Relaxed structures: TaNbMo2P4

In TaNbMo2P4, one Mo atom in 6 (site 1 of 2) was replaced by Hf, W or Pb. All runs used one cell of 24 atoms, in which the atoms and the lattice relaxed.

Hf substituting for Mo (site 1 of 2) in TaNbMo2P4 (Amm2), 1 in 6, relaxed in r2SCAN (VASP):
24
Lattice="3.3038 6.5227 0 3.3048 -3.2618 -5.7225 -3.3048 3.2618 -5.7225" pbc="T T T"
Mo 1.655 0.012 -8.561
Mo 1.649 6.511 -8.561
Nb 1.652 3.261 -8.545
P -0.014 1.621 -7.635
P 3.319 1.605 -7.622
P -0.016 4.918 -7.622
P 3.318 4.902 -7.635
Ta 0 0 -5.735
Ta 3.28 -0.016 -5.708
Mo 3.279 3.246 -5.738
Mo 0.025 3.276 -5.738
Ta 0.024 6.539 -5.708
P -1.603 1.651 -4.753
P 1.641 1.676 -4.778
P 1.663 4.847 -4.778
P 4.907 4.872 -4.753
P 4.918 1.634 -4.738
P -1.614 4.889 -4.738
Nb 1.658 0.006 -2.878
Mo 1.652 3.261 -2.886
Nb 1.646 6.517 -2.878
P 0.004 1.696 -1.949
P 3.3 4.826 -1.949
Hf 0 0 -0.007

Hf substituting for Mo (site 1 of 2) in TaNbMo2P4 (Amm2), 1 in 6, relaxed in PBE (VASP) (doubtful: it relaxed to a cell whose proportions differ from the given one's by over 8%):
24
Lattice="3.3049 6.5558 0 3.3058 -3.2783 -5.7256 -3.3058 3.2783 -5.7256" pbc="T T T"
Mo 1.656 0.012 -8.566
Nb 1.652 3.278 -8.55
Mo 1.649 6.543 -8.566
P -0.015 1.631 -7.64
P 3.321 1.615 -7.627
P -0.016 4.94 -7.627
P 3.32 4.925 -7.64
Ta 0 0 -5.738
Ta 3.282 -0.017 -5.712
Mo 0.023 3.292 -5.741
Mo 3.282 3.264 -5.741
Ta 0.023 6.573 -5.712
P -1.604 1.661 -4.753
P 1.642 1.684 -4.781
P 1.663 4.871 -4.781
P 4.909 4.895 -4.753
P 4.918 1.643 -4.739
P -1.613 4.913 -4.739
Nb 1.657 0.008 -2.88
Mo 1.652 3.278 -2.887
Nb 1.648 6.548 -2.88
P 0.003 1.702 -1.952
P 3.302 4.854 -1.952
Hf 0 0 -0.008

W substituting for Mo (site 1 of 2) in TaNbMo2P4 (Amm2), 1 in 6, relaxed in r2SCAN (VASP):
24
Lattice="3.2762 6.4897 0 3.2769 -3.2452 -5.6959 -3.2769 3.2452 -5.6959" pbc="T T T"
Mo 1.635 -0.001 -8.516
Nb 1.638 3.245 -8.541
Mo 1.641 6.491 -8.516
P 0.001 1.605 -7.597
P 3.275 1.602 -7.598
P 0.002 4.888 -7.598
P 3.276 4.884 -7.597
Ta 0 0 -5.705
Ta 3.276 0.001 -5.703
Mo -0.005 3.246 -5.721
Mo 3.281 3.244 -5.721
Ta 0 6.489 -5.703
P -1.638 1.679 -4.742
P 1.637 1.679 -4.743
P 4.915 1.679 -4.741
P -1.639 4.811 -4.741
P 1.639 4.811 -4.743
P 4.914 4.811 -4.742
Nb 1.641 0.001 -2.846
Mo 1.638 3.245 -2.819
Nb 1.635 6.489 -2.846
P -0.001 1.637 -1.902
P 3.277 4.852 -1.902
W 0 0 -0.024

W substituting for Mo (site 1 of 2) in TaNbMo2P4 (Amm2), 1 in 6, relaxed in PBE (VASP) (doubtful: it relaxed to a cell whose proportions differ from the given one's by over 8%):
24
Lattice="3.2789 6.5218 0 3.2797 -3.2613 -5.7 -3.2797 3.2613 -5.7" pbc="T T T"
Mo 1.637 -0.001 -8.523
Nb 1.639 3.261 -8.547
Mo 1.642 6.522 -8.523
P 0 1.615 -7.603
P 3.277 1.612 -7.605
P 0.001 4.91 -7.605
P 3.279 4.906 -7.603
Ta 0 0 -5.708
Ta 3.279 0 -5.706
Mo -0.005 3.262 -5.725
Mo 3.284 3.26 -5.725
Ta 0 6.521 -5.706
P -1.638 1.686 -4.744
P 1.639 1.688 -4.746
P 4.918 1.685 -4.743
P -1.639 4.836 -4.743
P 1.64 4.834 -4.746
P 4.917 4.836 -4.744
Nb 1.642 0.001 -2.848
Mo 1.639 3.261 -2.822
Nb 1.636 6.521 -2.848
P -0.001 1.645 -1.906
P 3.28 4.877 -1.906
W 0 0 -0.024

Pb substituting for Mo (site 1 of 2) in TaNbMo2P4 (Amm2), 1 in 6, relaxed in r2SCAN (VASP):
24
Lattice="3.3395 6.567 0 3.3354 -3.2815 -5.7886 -3.3354 3.2815 -5.7886" pbc="T T T"
P 1.764 1.737 -10.535
P 1.576 4.83 -10.535
Mo 1.668 0.036 -8.647
Nb 1.67 3.284 -8.603
Mo 1.671 6.531 -8.647
P -0.017 1.646 -7.709
P 3.359 1.622 -7.708
P -0.019 4.945 -7.708
P 3.357 4.921 -7.709
Ta 0 0 -5.811
Ta 3.276 -0.006 -5.78
Mo 0.086 3.308 -5.798
Mo 3.253 3.259 -5.798
Ta 0.063 6.573 -5.78
P -1.554 1.59 -4.759
P 1.655 1.666 -4.838
P 1.685 4.901 -4.838
P 4.894 4.977 -4.759
Mo 1.67 3.284 -2.995
Nb 1.664 0.012 -2.906
Nb 1.675 6.555 -2.906
P 0.012 1.818 -2.053
P 3.328 4.749 -2.053
Pb 0 0 -0.055

Pb substituting for Mo (site 1 of 2) in TaNbMo2P4 (Amm2), 1 in 6, relaxed in PBE (VASP) (doubtful: it relaxed to a cell whose proportions differ from the given one's by over 8%):
24
Lattice="3.34 6.6041 0 3.3371 -3.3006 -5.7916 -3.3371 3.3006 -5.7916" pbc="T T T"
P 1.765 1.746 -10.539
P 1.575 4.858 -10.539
Mo 1.668 0.037 -8.654
Mo 1.672 6.567 -8.654
Nb 1.67 3.302 -8.606
P 3.36 1.631 -7.714
P -0.019 1.657 -7.714
P 3.359 4.947 -7.714
P -0.02 4.973 -7.714
Ta 0 0 -5.814
Ta 3.279 -0.008 -5.785
Mo 0.084 3.327 -5.799
Mo 3.256 3.277 -5.799
Ta 0.061 6.612 -5.785
P -1.553 1.603 -4.759
P 1.654 1.674 -4.84
P 1.686 4.93 -4.84
P 4.893 5.001 -4.759
Mo 1.67 3.302 -2.997
Nb 1.663 0.015 -2.907
Nb 1.677 6.589 -2.907
P 0.01 1.823 -2.056
P 3.33 4.781 -2.056
Pb 0 0 -0.051
